Relaxed structures: MnPS3

In MnPS3, every P atom was replaced by V, Sb or Bi. Each began in the structure of MnPS3, and the atoms and the lattice relaxed within its symmetry.

MnPS3 (C2/m), spin-polarized, relaxed in LDA (SIESTA):
{"group": "C2/m", "cell": {"a": 5.884, "b": 10.21, "c": 6.524, "beta": 107.29}, "sites": [["Mn", "4g", 0, 0.332, 0], ["P", "4i", 0.0584, 0, 0.1761], ["S", "4i", 0.2453, 0.5, 0.2534], ["S", "8j", 0.2468, 0.3313, 0.7449]]}

MnVS3 (C2/m), spin-polarized, relaxed in LDA (SIESTA):
{"group": "C2/m", "cell": {"a": 5.792, "b": 10.328, "c": 6.137, "beta": 110.48}, "sites": [["Mn", "4g", 0, 0.3234, 0], ["S", "4i", 0.2435, 0, 0.768], ["S", "8j", 0.2332, 0.3265, 0.7594], ["V", "4i", 0.1638, 0, 0.3823]]}

MnSbS3 (C2/m), spin-polarized, relaxed in LDA (SIESTA):
{"group": "C2/m", "cell": {"a": 6.376, "b": 10.48, "c": 6.225, "beta": 109.33}, "sites": [["Mn", "4g", 0, 0.3292, 0], ["S", "4i", 0.1505, 0.5, 0.2171], ["S", "8j", 0.2059, 0.2887, 0.7673], ["Sb", "4i", 0.0877, 0, 0.2491]]}

MnBiS3 (C2/m), spin-polarized, relaxed in LDA (SIESTA):
{"group": "C2/m", "cell": {"a": 6.345, "b": 10.675, "c": 6.465, "beta": 111.14}, "sites": [["Bi", "4i", 0.102, 0, 0.2547], ["Mn", "4g", 0, 0.3294, 0], ["S", "4i", 0.1521, 0.5, 0.2151], ["S", "8j", 0.1937, 0.2817, 0.7717]]}

MnVS3 (C2), held on the lattice of MnPS3, spin-polarized, relaxed in rev-vdW-DF2 (VASP):
{"group": "C2", "cell": {"a": 5.994, "b": 10.397, "c": 6.694, "beta": 107.18}, "sites": [["Mn", "2a", 0, 0.3333, 0], ["Mn", "2a", 0, 0.6667, 0], ["S", "4c", 0.2044, 0.5, 0.2267], ["S", "4c", 0.2405, 0.3145, 0.7753], ["S", "4c", 0.2405, 0.6855, 0.7753], ["V", "4c", 0.0547, 0, 0.1642]]}

MnVS3 (started in C2), held on the lattice of MnPS3, spin-polarized, relaxed in LDA (SIESTA):
{"group": "C2/m", "cell": {"a": 5.883, "b": 10.21, "c": 6.524, "beta": 107.28}, "sites": [["Mn", "4g", 0, 0.3337, 0], ["S", "4i", 0.2017, 0.5, 0.2312], ["S", "8j", 0.2376, 0.3123, 0.7717], ["V", "4i", 0.0546, 0, 0.1643]]}
